Computed properties of Mg2ScTaO6 (P4/mmm)

The starting structure is that of SrZrO3 (Pm-3m), with Zr replaced by equal parts of Sc and Ta and Sr replaced by Mg in one ordered arrangement.

We optimised the atoms and lattice with plane-wave r2SCAN in our DFT code, keeping the symmetry. We then ran the hybrid HSE03 (VASP) on the result. For comparison we relaxed it with PBEsol (our DFT code) and the machine-learned potential SevenNet-l3i5.

Computing times, on virtual CPUs of a shared Intel Xeon (Granite Rapids) server
Method | k-points | One run
r2SCAN (our DFT code) | 8×8×4 | 74 s on 1 CPU
r2SCAN (VASP) | 8×8×4 | not given
PBEsol (our DFT code) | 8×8×4 | 46 s on 1 CPU
r2SCAN (our DFT code, second run) | 8×8×4 | 35 s on 1 CPU
HSE03 (VASP) | 5×5×2 | not given
SevenNet-l3i5 | n/a | under 1 s on 1 CPU
One run is the wall time to compute the 10-atom cell from scratch, at fixed geometry with those k-points, plus any analysis of its bands, orbitals and charges, which differs between methods.

A machine-learned potential finds that this structure, once disturbed, distorts and gains at least 444 meV per atom.

data_Mg2ScTaO6
_symmetry_space_group_name_H-M 'P4/mmm'
_symmetry_Int_Tables_number 123
_cell_length_a 3.943
_cell_length_b 3.943
_cell_length_c 8.025
_cell_angle_alpha 90
_cell_angle_beta 90
_cell_angle_gamma 90
loop_
_atom_site_label
_atom_site_fract_x
_atom_site_fract_y
_atom_site_fract_z
O1 0 0.5 0
O2 0 0 0.2555
O3 0 0.5 0.5
Mg1 0.5 0.5 0.1854
Sc1 0 0 0
Ta1 0 0 0.5

Ta has 6 O at 1.96 to 1.97 Å.

Property | r2SCAN | HSE03 | PBEsol | SevenNet-l3i5
Band gap (eV) | 1.84 | 2.19 | 1.14 | n/a
Formation energy (eV/atom) | −2.719 | n/a | −2.556 | −2.496
Volume per atom (Å³) | 12.48 | n/a | 12.43 | 12.76
Harmonic-mean electron mass (m_e) | 0.342 | n/a | 0.296 | n/a
Highest TO phonon at Γ (cm⁻¹) | n/a | n/a | 836 | 818

In r2SCAN the gap is indirect; the valence edge is mainly O p; the conduction edge is mainly Mg s and O s.

At 0 K, PBEsol finds it unstable, with imaginary vibration at the zone centre (down to 258i cm⁻¹).